Zr5WC3 (P3m1)

Zr5WC3 was derived from Nb5WC3 (P3m1; itself made from Nb2C by substitution) by replacing Nb by Zr.

Method
r2SCAN: meta-GGA DFT, gave the structure
HSE06: hybrid DFT, relaxed for itself
PBEsol: plane-wave DFT, relaxed for itself

Computing times, on virtual CPUs of a shared AMD EPYC server
Method | k-points | One run
r2SCAN | 11×11×2 | 50 s on 1 CPU
PBEsol | 11×11×2 | 26 s on 1 CPU
r2SCAN+SOC | 11×11×2 | 97 s on 1 CPU
HSE06 | 10×10×2 | 56 s on 4 CPUs
One run is the wall time to compute the 9-atom cell from scratch, at fixed geometry with those k-points, plus any analysis of its bands, orbitals and charges, which differs between methods.

In a related crystal, the density of states at E_F still moved on a denser k-mesh. The formation energy's elemental references include diamond-cubic C. HSE06 tends to make a metal's bands too wide and its moments too large, so a GGA is often nearer to measurement. The density of states is a broadened average over interpolated bands, and can be 20% or more from the value at the Fermi level itself.

Structure
The crystal is trigonal (P3m1). Its primitive cell in POSCAR format:
Zr5WC3
1.0
3.2673 0 0
-1.6336 2.8295 0
0 0 15.9366
C Zr W
3 5 1
Direct
0.3333 0.6667 0.9985
0.3333 0.6667 0.343
0.3333 0.6667 0.6524
0 0 0.2625
0.6667 0.3333 0.0791
0.6667 0.3333 0.4258
0 0 0.9172
0.6667 0.3333 0.7361
0 0 0.5854

Properties
Property | Method and value
Formation energy (eV/atom) | r2SCAN gives −0.585, HSE06 gives −0.574, PBEsol gives −0.528
Volume per atom (Å³) | r2SCAN gives 16.37, HSE06 gives 16.21, PBEsol gives 15.91
Density of states at E_F (states/eV per atom) | r2SCAN gives 0.73, HSE06 gives 0.47, PBEsol gives 0.82
Highest phonon at Γ (cm⁻¹) | PBEsol gives 599

It has no band gap in r2SCAN, and the states at the Fermi level are mainly Zr d. It has none in HSE06 either.

Stability
At 0 K, PBEsol finds an imaginary vibration in a supercell of 450 atoms, which may only come from too few k-points.